Relaxed structures: C12H12Br2Cl2AuN2

A uniaxial stress strained C12H12Br2Cl2AuN2 along [100]. Positive strain is tensile. The atoms and the rest of the lattice relaxed, so that the only stress is the imposed one.

C12H12Br2Cl2AuN2 (P-1), relaxed in r2SCAN+D3(BJ):
{"group": "P-1", "cell": {"a": 6.301, "b": 7.234, "c": 9.597, "alpha": 72.38, "beta": 89.06, "gamma": 66.85}, "sites": [["Au", "1g", 0, 0.5, 0.5], ["Br", "2i", 0.4135, 0.2131, 0.628], ["C", "2i", 0.0627, 0.8875, 0.7494], ["C", "2i", 0.0824, 0.1323, 0.142], ["C", "2i", 0.0918, 0.7723, 0.6538], ["C", "2i", 0.156, 0.3754, 0.2299], ["C", "2i", 0.1949, 0.2674, 0.1274], ["C", "2i", 0.354, 0.2899, 0.0131], ["Cl", "2i", 0.2884, 0.5443, 0.2252], ["H", "2i", 0.1124, 0.0409, 0.0672], ["H", "2i", 0.1515, 0.9921, 0.7359], ["H", "2i", 0.2051, 0.7782, 0.5679], ["H", "2i", 0.3154, 0.4562, 0.9544], ["H", "2i", 0.3427, 0.2139, 0.933], ["H", "2i", 0.4666, 0.7823, 0.9352], ["N", "2i", 0.0199, 0.3548, 0.3363]]}

C12H12Br2Cl2AuN2 (P-1), relaxed in rVV10:
{"group": "P-1", "cell": {"a": 6.26, "b": 7.189, "c": 9.654, "alpha": 72.73, "beta": 89.14, "gamma": 67.34}, "sites": [["Au", "1g", 0, 0.5, 0.5], ["Br", "2i", 0.427, 0.2095, 0.6273], ["C", "2i", 0.0691, 0.8915, 0.7526], ["C", "2i", 0.0778, 0.129, 0.1389], ["C", "2i", 0.0969, 0.7767, 0.6556], ["C", "2i", 0.1554, 0.3733, 0.2287], ["C", "2i", 0.1931, 0.265, 0.1254], ["C", "2i", 0.3538, 0.2882, 0.0109], ["Cl", "2i", 0.2918, 0.5441, 0.2255], ["H", "2i", 0.1069, 0.0375, 0.0633], ["H", "2i", 0.1602, 0.9969, 0.7399], ["H", "2i", 0.2114, 0.7838, 0.5696], ["H", "2i", 0.3181, 0.4557, 0.9543], ["H", "2i", 0.3395, 0.214, 0.9292], ["H", "2i", 0.4645, 0.7867, 0.9384], ["N", "2i", 0.0178, 0.3516, 0.3355]]}

C12H12Br2Cl2AuN2 (P-1), relaxed in r2SCAN+rVV10:
{"group": "P-1", "cell": {"a": 6.29, "b": 7.208, "c": 9.565, "alpha": 72.2, "beta": 89.14, "gamma": 66.81}, "sites": [["Au", "1g", 0, 0.5, 0.5], ["Br", "2i", 0.4169, 0.2126, 0.6276], ["C", "2i", 0.0633, 0.8884, 0.7491], ["C", "2i", 0.0821, 0.1316, 0.1419], ["C", "2i", 0.093, 0.7724, 0.6536], ["C", "2i", 0.1547, 0.3763, 0.2296], ["C", "2i", 0.1941, 0.2678, 0.1269], ["C", "2i", 0.3537, 0.2906, 0.0125], ["Cl", "2i", 0.2868, 0.5464, 0.2245], ["H", "2i", 0.1127, 0.0396, 0.067], ["H", "2i", 0.1519, 0.994, 0.7354], ["H", "2i", 0.2068, 0.7784, 0.5674], ["H", "2i", 0.3144, 0.458, 0.953], ["H", "2i", 0.3433, 0.2137, 0.9324], ["H", "2i", 0.4664, 0.7815, 0.935], ["N", "2i", 0.0185, 0.3555, 0.3362]]}

C12H12Br2Cl2AuN2 (P-1), relaxed in HSE06+D3(BJ):
{"group": "P-1", "cell": {"a": 6.254, "b": 7.27, "c": 9.608, "alpha": 72.74, "beta": 88.7, "gamma": 67.23}, "sites": [["Au", "1g", 0, 0.5, 0.5], ["Br", "2i", 0.41, 0.2148, 0.6281], ["C", "2i", 0.0664, 0.8859, 0.7474], ["C", "2i", 0.0797, 0.1331, 0.1438], ["C", "2i", 0.0935, 0.772, 0.6517], ["C", "2i", 0.1571, 0.3731, 0.2319], ["C", "2i", 0.1946, 0.266, 0.1293], ["C", "2i", 0.3538, 0.2888, 0.0142], ["Cl", "2i", 0.2912, 0.54, 0.2266], ["H", "2i", 0.1078, 0.043, 0.0684], ["H", "2i", 0.1577, 0.9889, 0.7339], ["H", "2i", 0.2078, 0.7781, 0.5655], ["H", "2i", 0.316, 0.4533, 0.9569], ["H", "2i", 0.3407, 0.2144, 0.9336], ["H", "2i", 0.466, 0.7826, 0.9362], ["N", "2i", 0.0201, 0.3531, 0.3382]]}

C12H12Br2Cl2AuN2 (P-1), -1.2% uniaxial strain along [100], relaxed in r2SCAN+D3(BJ):
{"group": "P-1", "cell": {"a": 6.231, "b": 7.29, "c": 9.596, "alpha": 72.63, "beta": 89.06, "gamma": 66.93}, "sites": [["Au", "1g", 0, 0.5, 0.5], ["Br", "2i", 0.4163, 0.2141, 0.6281], ["C", "2i", 0.0664, 0.8871, 0.7467], ["C", "2i", 0.0788, 0.132, 0.1438], ["C", "2i", 0.0944, 0.772, 0.6515], ["C", "2i", 0.1546, 0.3746, 0.2299], ["C", "2i", 0.1924, 0.2665, 0.1277], ["C", "2i", 0.3516, 0.2882, 0.0123], ["Cl", "2i", 0.2878, 0.5433, 0.2236], ["H", "2i", 0.1079, 0.0408, 0.0691], ["H", "2i", 0.1561, 0.9912, 0.7322], ["H", "2i", 0.2078, 0.7776, 0.5649], ["H", "2i", 0.3158, 0.4526, 0.9555], ["H", "2i", 0.3352, 0.2158, 0.9311], ["H", "2i", 0.466, 0.787, 0.9377], ["N", "2i", 0.0183, 0.3546, 0.3372]]}

C12H12Br2Cl2AuN2 (P-1), -1.2% uniaxial strain along [100], relaxed in rVV10:
{"group": "P-1", "cell": {"a": 6.196, "b": 7.279, "c": 9.642, "alpha": 72.53, "beta": 89.23, "gamma": 67.64}, "sites": [["Au", "1g", 0, 0.5, 0.5], ["Br", "2i", 0.4291, 0.2129, 0.6284], ["C", "2i", 0.073, 0.1285, 0.1435], ["C", "2i", 0.0744, 0.8905, 0.7472], ["C", "2i", 0.101, 0.7754, 0.6518], ["C", "2i", 0.1529, 0.3725, 0.2292], ["C", "2i", 0.1897, 0.2636, 0.1273], ["C", "2i", 0.3508, 0.2851, 0.0117], ["Cl", "2i", 0.29, 0.5431, 0.2227], ["H", "2i", 0.1012, 0.0365, 0.0691], ["H", "2i", 0.167, 0.9948, 0.7329], ["H", "2i", 0.2157, 0.7815, 0.5651], ["H", "2i", 0.3163, 0.45, 0.9538], ["H", "2i", 0.3339, 0.2114, 0.9309], ["H", "2i", 0.4655, 0.7893, 0.9382], ["N", "2i", 0.0152, 0.3519, 0.337]]}

C12H12Br2Cl2AuN2 (P-1), -1.2% uniaxial strain along [100], relaxed in r2SCAN+rVV10:
{"group": "P-1", "cell": {"a": 6.214, "b": 7.258, "c": 9.583, "alpha": 72.38, "beta": 89.11, "gamma": 66.86}, "sites": [["Au", "1g", 0, 0.5, 0.5], ["Br", "2i", 0.42, 0.2138, 0.6271], ["C", "2i", 0.0669, 0.8881, 0.7464], ["C", "2i", 0.0791, 0.1313, 0.1441], ["C", "2i", 0.0956, 0.7722, 0.6514], ["C", "2i", 0.1536, 0.3755, 0.2298], ["C", "2i", 0.1923, 0.267, 0.1278], ["C", "2i", 0.3524, 0.2889, 0.0125], ["Cl", "2i", 0.2865, 0.5457, 0.2232], ["H", "2i", 0.1092, 0.0392, 0.0697], ["H", "2i", 0.1565, 0.9932, 0.7317], ["H", "2i", 0.2097, 0.7779, 0.5647], ["H", "2i", 0.3147, 0.4547, 0.9541], ["H", "2i", 0.3384, 0.2142, 0.932], ["H", "2i", 0.4647, 0.7848, 0.9365], ["N", "2i", 0.0171, 0.3552, 0.3372]]}

C12H12Br2Cl2AuN2 (P-1), -1.2% uniaxial strain along [100], relaxed in HSE06+D3(BJ):
{"group": "P-1", "cell": {"a": 6.183, "b": 7.348, "c": 9.614, "alpha": 72.78, "beta": 88.73, "gamma": 67.42}, "sites": [["Au", "1g", 0, 0.5, 0.5], ["Br", "2i", 0.4125, 0.2167, 0.6284], ["C", "2i", 0.0714, 0.8851, 0.7431], ["C", "2i", 0.0749, 0.1329, 0.1473], ["C", "2i", 0.0973, 0.7711, 0.6484], ["C", "2i", 0.1545, 0.3726, 0.2323], ["C", "2i", 0.1911, 0.2652, 0.1308], ["C", "2i", 0.3506, 0.2865, 0.0146], ["Cl", "2i", 0.2893, 0.5394, 0.2244], ["H", "2i", 0.1021, 0.0427, 0.0728], ["H", "2i", 0.1638, 0.9873, 0.7283], ["H", "2i", 0.2116, 0.7768, 0.5616], ["H", "2i", 0.3159, 0.4487, 0.9582], ["H", "2i", 0.3321, 0.2154, 0.9335], ["H", "2i", 0.4664, 0.7876, 0.9372], ["N", "2i", 0.0176, 0.3533, 0.3395]]}

C12H12Br2Cl2AuN2 (P-1), +1.2% uniaxial strain along [100], relaxed in r2SCAN+D3(BJ):
{"group": "P-1", "cell": {"a": 6.383, "b": 7.239, "c": 9.579, "alpha": 71.39, "beta": 88.79, "gamma": 66.88}, "sites": [["Au", "1g", 0, 0.5, 0.5], ["Br", "2i", 0.4122, 0.2148, 0.6285], ["C", "2i", 0.0666, 0.8839, 0.7467], ["C", "2i", 0.0785, 0.134, 0.1447], ["C", "2i", 0.0942, 0.7687, 0.6521], ["C", "2i", 0.1547, 0.3756, 0.2304], ["C", "2i", 0.1923, 0.2673, 0.1289], ["C", "2i", 0.3509, 0.2882, 0.0145], ["Cl", "2i", 0.2878, 0.5434, 0.2236], ["H", "2i", 0.1069, 0.0428, 0.0705], ["H", "2i", 0.1567, 0.9869, 0.7326], ["H", "2i", 0.2075, 0.7731, 0.5664], ["H", "2i", 0.3149, 0.4549, 0.9538], ["H", "2i", 0.3392, 0.2124, 0.9351], ["H", "2i", 0.4722, 0.7863, 0.9326], ["N", "2i", 0.0188, 0.3566, 0.337]]}

C12H12Br2Cl2AuN2 (P-1), +1.2% uniaxial strain along [100], relaxed in rVV10:
{"group": "P-1", "cell": {"a": 6.347, "b": 7.188, "c": 9.616, "alpha": 71.71, "beta": 88.69, "gamma": 67.19}, "sites": [["Au", "1g", 0, 0.5, 0.5], ["Br", "2i", 0.4261, 0.2131, 0.6269], ["C", "2i", 0.073, 0.1292, 0.1416], ["C", "2i", 0.074, 0.8883, 0.7495], ["C", "2i", 0.0996, 0.7734, 0.6534], ["C", "2i", 0.1545, 0.3717, 0.2289], ["C", "2i", 0.1903, 0.2628, 0.1265], ["C", "2i", 0.3504, 0.2835, 0.0112], ["Cl", "2i", 0.292, 0.5409, 0.2228], ["H", "2i", 0.1002, 0.0373, 0.0667], ["H", "2i", 0.1673, 0.9913, 0.7359], ["H", "2i", 0.2142, 0.7779, 0.5672], ["H", "2i", 0.3159, 0.4516, 0.951], ["H", "2i", 0.3372, 0.2072, 0.9311], ["H", "2i", 0.4707, 0.792, 0.937], ["N", "2i", 0.0171, 0.3523, 0.3364]]}

C12H12Br2Cl2AuN2 (P-1), +1.2% uniaxial strain along [100], relaxed in r2SCAN+rVV10:
{"group": "P-1", "cell": {"a": 6.366, "b": 7.191, "c": 9.557, "alpha": 71.47, "beta": 88.83, "gamma": 66.68}, "sites": [["Au", "1g", 0, 0.5, 0.5], ["Br", "2i", 0.416, 0.2142, 0.6272], ["C", "2i", 0.0661, 0.8861, 0.7475], ["C", "2i", 0.0792, 0.1322, 0.1436], ["C", "2i", 0.0944, 0.77, 0.6526], ["C", "2i", 0.1544, 0.3756, 0.23], ["C", "2i", 0.1925, 0.2669, 0.1279], ["C", "2i", 0.3515, 0.2882, 0.0133], ["Cl", "2i", 0.2876, 0.5444, 0.2237], ["H", "2i", 0.1086, 0.0401, 0.0692], ["H", "2i", 0.156, 0.9902, 0.7334], ["H", "2i", 0.2082, 0.7744, 0.5666], ["H", "2i", 0.3145, 0.4565, 0.9526], ["H", "2i", 0.3404, 0.2116, 0.9336], ["H", "2i", 0.4707, 0.7867, 0.9334], ["N", "2i", 0.0184, 0.3562, 0.3368]]}

C12H12Br2Cl2AuN2 (P-1), +1.2% uniaxial strain along [100], relaxed in HSE06+D3(BJ):
{"group": "P-1", "cell": {"a": 6.334, "b": 7.281, "c": 9.587, "alpha": 71.72, "beta": 88.41, "gamma": 67.21}, "sites": [["Au", "1g", 0, 0.5, 0.5], ["Br", "2i", 0.4088, 0.217, 0.6289], ["C", "2i", 0.0711, 0.8822, 0.7444], ["C", "2i", 0.0748, 0.1346, 0.1467], ["C", "2i", 0.0962, 0.7685, 0.6496], ["C", "2i", 0.1557, 0.3726, 0.2325], ["C", "2i", 0.1916, 0.2654, 0.131], ["C", "2i", 0.3504, 0.2859, 0.0156], ["Cl", "2i", 0.2908, 0.5381, 0.2248], ["H", "2i", 0.1009, 0.0448, 0.072], ["H", "2i", 0.1639, 0.9833, 0.7302], ["H", "2i", 0.2103, 0.7728, 0.5635], ["H", "2i", 0.3167, 0.4506, 0.9566], ["H", "2i", 0.3352, 0.213, 0.9352], ["H", "2i", 0.4717, 0.7896, 0.9336], ["N", "2i", 0.0191, 0.3544, 0.3392]]}

C12H12Br2Cl2AuN2 (P-1), +2.4% uniaxial strain along [100], relaxed in r2SCAN+D3(BJ):
{"group": "P-1", "cell": {"a": 6.459, "b": 7.185, "c": 9.579, "alpha": 71.32, "beta": 88.75, "gamma": 66.73}, "sites": [["Au", "1g", 0, 0.5, 0.5], ["Br", "2i", 0.4089, 0.2133, 0.6288], ["C", "2i", 0.0628, 0.8843, 0.7494], ["C", "2i", 0.0818, 0.1339, 0.1427], ["C", "2i", 0.091, 0.7691, 0.6542], ["C", "2i", 0.1564, 0.3757, 0.2305], ["C", "2i", 0.1945, 0.2676, 0.1284], ["C", "2i", 0.3524, 0.289, 0.0147], ["Cl", "2i", 0.289, 0.5433, 0.2253], ["H", "2i", 0.1105, 0.0427, 0.0681], ["H", "2i", 0.1521, 0.9876, 0.7363], ["H", "2i", 0.2041, 0.7735, 0.5691], ["H", "2i", 0.3153, 0.4574, 0.9536], ["H", "2i", 0.3433, 0.2117, 0.9356], ["H", "2i", 0.4733, 0.7849, 0.9314], ["N", "2i", 0.0209, 0.3564, 0.3362]]}

C12H12Br2Cl2AuN2 (P-1), +2.4% uniaxial strain along [100], relaxed in rVV10:
{"group": "P-1", "cell": {"a": 6.423, "b": 7.143, "c": 9.615, "alpha": 71.33, "beta": 88.46, "gamma": 67.04}, "sites": [["Au", "1g", 0, 0.5, 0.5], ["Br", "2i", 0.4242, 0.2128, 0.6269], ["C", "2i", 0.0729, 0.1298, 0.141], ["C", "2i", 0.0736, 0.8873, 0.7502], ["C", "2i", 0.0986, 0.7726, 0.6539], ["C", "2i", 0.1553, 0.3714, 0.2291], ["C", "2i", 0.1904, 0.2628, 0.1264], ["C", "2i", 0.3497, 0.2832, 0.0113], ["Cl", "2i", 0.2933, 0.5397, 0.2236], ["H", "2i", 0.0993, 0.0382, 0.0659], ["H", "2i", 0.167, 0.9898, 0.7371], ["H", "2i", 0.213, 0.7766, 0.5681], ["H", "2i", 0.3181, 0.4527, 0.9521], ["H", "2i", 0.335, 0.2092, 0.9302], ["H", "2i", 0.4734, 0.7966, 0.9363], ["N", "2i", 0.0183, 0.3524, 0.3364]]}

C12H12Br2Cl2AuN2 (P-1), +2.4% uniaxial strain along [100], relaxed in r2SCAN+rVV10:
{"group": "P-1", "cell": {"a": 6.442, "b": 7.144, "c": 9.55, "alpha": 71.33, "beta": 88.8, "gamma": 66.56}, "sites": [["Au", "1g", 0, 0.5, 0.5], ["Br", "2i", 0.4128, 0.2133, 0.6275], ["C", "2i", 0.063, 0.8864, 0.7499], ["C", "2i", 0.0817, 0.1323, 0.1418], ["C", "2i", 0.0917, 0.7703, 0.6544], ["C", "2i", 0.1557, 0.3757, 0.2299], ["C", "2i", 0.194, 0.2671, 0.1273], ["C", "2i", 0.3523, 0.2889, 0.0135], ["Cl", "2i", 0.2882, 0.5443, 0.225], ["H", "2i", 0.1111, 0.0404, 0.0669], ["H", "2i", 0.1521, 0.9906, 0.7366], ["H", "2i", 0.2052, 0.7747, 0.569], ["H", "2i", 0.3149, 0.4586, 0.9523], ["H", "2i", 0.3432, 0.2113, 0.9338], ["H", "2i", 0.4724, 0.7861, 0.9322], ["N", "2i", 0.0202, 0.356, 0.3361]]}

C12H12Br2Cl2AuN2 (P-1), +2.4% uniaxial strain along [100], relaxed in HSE06+D3(BJ):
{"group": "P-1", "cell": {"a": 6.41, "b": 7.283, "c": 9.565, "alpha": 70.88, "beta": 87.99, "gamma": 67.17}, "sites": [["Au", "1g", 0, 0.5, 0.5], ["Br", "2i", 0.4073, 0.2195, 0.6291], ["C", "2i", 0.0703, 0.1349, 0.1491], ["C", "2i", 0.0756, 0.8796, 0.7416], ["C", "2i", 0.0987, 0.7659, 0.6476], ["C", "2i", 0.155, 0.3709, 0.233], ["C", "2i", 0.1889, 0.2635, 0.1321], ["C", "2i", 0.3469, 0.2824, 0.0159], ["Cl", "2i", 0.2919, 0.5344, 0.2232], ["H", "2i", 0.0948, 0.045, 0.075], ["H", "2i", 0.1701, 0.9787, 0.7267], ["H", "2i", 0.2128, 0.7683, 0.5614], ["H", "2i", 0.3139, 0.4475, 0.9542], ["H", "2i", 0.3326, 0.2078, 0.9371], ["H", "2i", 0.4776, 0.7931, 0.9326], ["N", "2i", 0.0186, 0.3545, 0.3402]]}

C12H12Br2Cl2AuN2 (P-1), +2.4% uniaxial strain along [100], other dimensions held, relaxed in r2SCAN+D3(BJ):
{"group": "P-1", "cell": {"a": 6.46, "b": 7.255, "c": 9.603, "alpha": 72.3, "beta": 88.87, "gamma": 66.29}, "sites": [["Au", "1g", 0, 0.5, 0.5], ["Br", "2i", 0.405, 0.2115, 0.6313], ["C", "2i", 0.0581, 0.8837, 0.7513], ["C", "2i", 0.085, 0.1349, 0.1407], ["C", "2i", 0.0865, 0.7697, 0.6551], ["C", "2i", 0.1584, 0.3742, 0.2308], ["C", "2i", 0.1964, 0.2674, 0.1276], ["C", "2i", 0.3531, 0.2889, 0.014], ["Cl", "2i", 0.2898, 0.5399, 0.2274], ["H", "2i", 0.1138, 0.0449, 0.0651], ["H", "2i", 0.146, 0.9863, 0.7389], ["H", "2i", 0.1984, 0.7745, 0.5698], ["H", "2i", 0.314, 0.4554, 0.9549], ["H", "2i", 0.3439, 0.2124, 0.9342], ["H", "2i", 0.4717, 0.7835, 0.9336], ["N", "2i", 0.0238, 0.355, 0.3363]]}

C12H12Br2Cl2AuN2 (P-1), +2.4% uniaxial strain along [100], other dimensions held, relaxed in rVV10:
{"group": "P-1", "cell": {"a": 6.424, "b": 7.238, "c": 9.649, "alpha": 72.32, "beta": 88.89, "gamma": 66.66}, "sites": [["Au", "1g", 0, 0.5, 0.5], ["Br", "2i", 0.4195, 0.209, 0.6315], ["C", "2i", 0.0651, 0.8861, 0.7528], ["C", "2i", 0.0795, 0.1327, 0.1389], ["C", "2i", 0.0916, 0.7729, 0.6556], ["C", "2i", 0.1581, 0.3718, 0.2299], ["C", "2i", 0.1943, 0.2651, 0.1262], ["C", "2i", 0.3525, 0.2866, 0.0121], ["Cl", "2i", 0.2938, 0.5384, 0.2271], ["H", "2i", 0.1068, 0.0429, 0.0627], ["H", "2i", 0.1558, 0.9886, 0.7408], ["H", "2i", 0.2046, 0.7783, 0.57], ["H", "2i", 0.3167, 0.454, 0.9542], ["H", "2i", 0.3402, 0.2121, 0.9309], ["H", "2i", 0.4699, 0.7891, 0.9361], ["N", "2i", 0.0221, 0.352, 0.3362]]}

C12H12Br2Cl2AuN2 (P-1), +2.4% uniaxial strain along [100], other dimensions held, relaxed in r2SCAN+rVV10:
{"group": "P-1", "cell": {"a": 6.443, "b": 7.229, "c": 9.574, "alpha": 72.17, "beta": 89.01, "gamma": 66.25}, "sites": [["Au", "1g", 0, 0.5, 0.5], ["Br", "2i", 0.4091, 0.2112, 0.6298], ["C", "2i", 0.0583, 0.8851, 0.7512], ["C", "2i", 0.0853, 0.1338, 0.1407], ["C", "2i", 0.0877, 0.77, 0.6551], ["C", "2i", 0.1571, 0.3752, 0.2303], ["C", "2i", 0.196, 0.2676, 0.1272], ["C", "2i", 0.3532, 0.2894, 0.0135], ["Cl", "2i", 0.2881, 0.5422, 0.2267], ["H", "2i", 0.1152, 0.0427, 0.0652], ["H", "2i", 0.1458, 0.9889, 0.7385], ["H", "2i", 0.2001, 0.7749, 0.5697], ["H", "2i", 0.3137, 0.4569, 0.9537], ["H", "2i", 0.3446, 0.2122, 0.9336], ["H", "2i", 0.4708, 0.7834, 0.9333], ["N", "2i", 0.0223, 0.3557, 0.336]]}

C12H12Br2Cl2AuN2 (P-1), +2.4% uniaxial strain along [100], other dimensions held, relaxed in HSE06+D3(BJ):
{"group": "P-1", "cell": {"a": 6.411, "b": 7.29, "c": 9.61, "alpha": 72.76, "beta": 88.51, "gamma": 66.52}, "sites": [["Au", "1g", 0, 0.5, 0.5], ["Br", "2i", 0.4021, 0.2118, 0.6316], ["C", "2i", 0.0605, 0.8824, 0.7497], ["C", "2i", 0.0832, 0.1358, 0.142], ["C", "2i", 0.0873, 0.7697, 0.6531], ["C", "2i", 0.1598, 0.3719, 0.2328], ["C", "2i", 0.1967, 0.2662, 0.1292], ["C", "2i", 0.3535, 0.288, 0.0148], ["Cl", "2i", 0.2927, 0.5354, 0.2292], ["H", "2i", 0.1104, 0.0472, 0.0656], ["H", "2i", 0.1505, 0.9834, 0.7375], ["H", "2i", 0.2, 0.7748, 0.5675], ["H", "2i", 0.3158, 0.4528, 0.9578], ["H", "2i", 0.342, 0.214, 0.9339], ["H", "2i", 0.4701, 0.7848, 0.9348], ["N", "2i", 0.0246, 0.3531, 0.3383]]}
